Relaxed structures: Ni3C

In Ni3C, every Ni atom was replaced by Fe, Co or Pd. Each began in the structure of Ni3C, and the atoms and the lattice relaxed within its symmetry.

Ni3C (R-3c), relaxed in r2SCAN (VASP):
{"group": "R-3c", "cell": {"a": 4.557, "c": 12.84}, "sites": [["C", "6b", 0, 0, 0], ["Ni", "18e", 0, 0.3267, 0.75]]}

Fe3C (R-3c), spin-polarized, relaxed in r2SCAN (VASP):
{"group": "R-3c", "cell": {"a": 4.648, "c": 13.098}, "sites": [["C", "6b", 0, 0, 0], ["Fe", "18e", 0, 0.3143, 0.25]]}

Co3C (R-3c), spin-polarized, relaxed in PBEsol (VASP):
{"group": "R-3c", "cell": {"a": 4.442, "c": 12.978}, "sites": [["C", "6b", 0, 0, 0], ["Co", "18e", 0, 0.3223, 0.75]]}

Pd3C (R-3c), relaxed in r2SCAN (VASP):
{"group": "R-3c", "cell": {"a": 5.074, "c": 14.215}, "sites": [["C", "6b", 0, 0, 0], ["Pd", "18e", 0, 0.334, 0.75]]}

Pd3C (R-3c), relaxed in PBEsol (VASP):
{"group": "R-3c", "cell": {"a": 5.018, "c": 14.096}, "sites": [["C", "6b", 0, 0, 0], ["Pd", "18e", 0, 0.332, 0.25]]}

Pd3C (R-3c), held on the lattice of Ni3C, relaxed in r2SCAN (VASP):
{"group": "R-3c", "cell": {"a": 4.557, "c": 12.841}, "sites": [["C", "6b", 0, 0, 0], ["Pd", "18e", 0, 0.3157, 0.25]]}

Pd3C (R-3c), held on the lattice of Ni3C, relaxed in PBEsol (VASP):
{"group": "R-3c", "cell": {"a": 4.533, "c": 12.81}, "sites": [["C", "6b", 0, 0, 0], ["Pd", "18e", 0, 0.3156, 0.25]]}
